Relaxed structures: SrNiIrSn2

In SrNiIrSn2, every Ir atom was replaced by Co, Ru, Pd or Pt. Each began in the structure of SrNiIrSn2, and the atoms and the lattice relaxed within its symmetry.

SrNiIrSn2 (P4/nmm), unstable to distortion according to a learned potential, relaxed in PBEsol (VASP):
{"group": "P4/nmm", "origin": 2, "cell": {"a": 4.56, "c": 10.266}, "sites": [["Ir", "2c", 0.25, 0.25, 0.365], ["Ni", "2a", 0.25, 0.75, 0], ["Sn", "2b", 0.25, 0.75, 0.5], ["Sn", "2c", 0.25, 0.25, 0.1094], ["Sr", "2c", 0.25, 0.25, 0.7602]]}

SrNiCoSn2 (P4/nmm), relaxed in PBEsol (VASP):
{"group": "P4/nmm", "origin": 2, "cell": {"a": 4.492, "c": 9.971}, "sites": [["Co", "2c", 0.25, 0.25, 0.3736], ["Ni", "2a", 0.25, 0.75, 0], ["Sn", "2b", 0.25, 0.75, 0.5], ["Sn", "2c", 0.25, 0.25, 0.1215], ["Sr", "2c", 0.25, 0.25, 0.7597]]}

SrNiRuSn2 (P4/nmm), unstable to distortion according to a learned potential, relaxed in PBEsol (VASP):
{"group": "P4/nmm", "origin": 2, "cell": {"a": 4.533, "c": 10.324}, "sites": [["Ni", "2a", 0.25, 0.75, 0], ["Ru", "2c", 0.25, 0.25, 0.3641], ["Sn", "2b", 0.25, 0.75, 0.5], ["Sn", "2c", 0.25, 0.25, 0.1096], ["Sr", "2c", 0.25, 0.25, 0.7603]]}

SrNiPdSn2 (P4/nmm), unstable to distortion according to a learned potential, relaxed in PBEsol (VASP):
{"group": "P4/nmm", "origin": 2, "cell": {"a": 4.504, "c": 10.669}, "sites": [["Ni", "2a", 0.25, 0.75, 0], ["Pd", "2c", 0.25, 0.25, 0.3594], ["Sn", "2b", 0.25, 0.75, 0.5], ["Sn", "2c", 0.25, 0.25, 0.1079], ["Sr", "2c", 0.25, 0.25, 0.7614]]}

SrNiPtSn2 (P4/nmm), unstable to distortion according to a learned potential, relaxed in PBEsol (VASP):
{"group": "P4/nmm", "origin": 2, "cell": {"a": 4.542, "c": 10.492}, "sites": [["Ni", "2a", 0.25, 0.75, 0], ["Pt", "2c", 0.25, 0.25, 0.363], ["Sn", "2b", 0.25, 0.75, 0.5], ["Sn", "2c", 0.25, 0.25, 0.1083], ["Sr", "2c", 0.25, 0.25, 0.7604]]}

SrNiCoSn2 (P4/nmm), held on the lattice of SrNiIrSn2, relaxed in r2SCAN (VASP):
{"group": "P4/nmm", "origin": 2, "cell": {"a": 4.593, "c": 10.327}, "sites": [["Co", "2c", 0.25, 0.25, 0.3736], ["Ni", "2a", 0.25, 0.75, 0], ["Sn", "2b", 0.25, 0.75, 0.5], ["Sn", "2c", 0.25, 0.25, 0.1194], ["Sr", "2c", 0.25, 0.25, 0.7591]]}

SrNiCoSn2 (P4/nmm), held on the lattice of SrNiIrSn2, relaxed in PBEsol (VASP):
{"group": "P4/nmm", "origin": 2, "cell": {"a": 4.56, "c": 10.266}, "sites": [["Co", "2c", 0.25, 0.25, 0.3737], ["Ni", "2a", 0.25, 0.75, 0], ["Sn", "2b", 0.25, 0.75, 0.5], ["Sn", "2c", 0.25, 0.25, 0.1203], ["Sr", "2c", 0.25, 0.25, 0.7596]]}
